Relaxed structures: Ir

Superlattices of Ir and Pd were built with (0001) interfaces. Each has n planes of Ir and then n of Pd, and n was varied. Each stands free: its atoms and lattice relaxed, so the two kinds of layer share one in-plane lattice. The two pure crystals are given unstrained, in the same structure.

PdIr (P-3m1), 2 + 2 superlattice, relaxed in PBE (Quantum ESPRESSO):
{"group": "P-3m1", "cell": {"a": 2.757, "c": 9.066}, "sites": [["Ir", "2d", "1/3", "2/3", 0.6183], ["Pd", "2d", "1/3", "2/3", 0.1296]]}

PdIr (P-6m2), 3 + 3 superlattice, relaxed in PBE (Quantum ESPRESSO):
{"group": "P-6m2", "cell": {"a": 2.765, "c": 13.537}, "sites": [["Ir", "1f", "2/3", "1/3", 0.5], ["Ir", "2h", "1/3", "2/3", 0.3392], ["Pd", "1c", "1/3", "2/3", 0], ["Pd", "2i", "2/3", "1/3", 0.1721]]}

PdIr (P-3m1), 4 + 4 superlattice, relaxed in PBE (Quantum ESPRESSO):
{"group": "P-3m1", "cell": {"a": 2.763, "c": 18.077}, "sites": [["Ir", "2d", "1/3", "2/3", 0.4385], ["Ir", "2d", "1/3", "2/3", 0.6816], ["Pd", "2d", "1/3", "2/3", 0.1935], ["Pd", "2d", "1/3", "2/3", 0.9355]]}
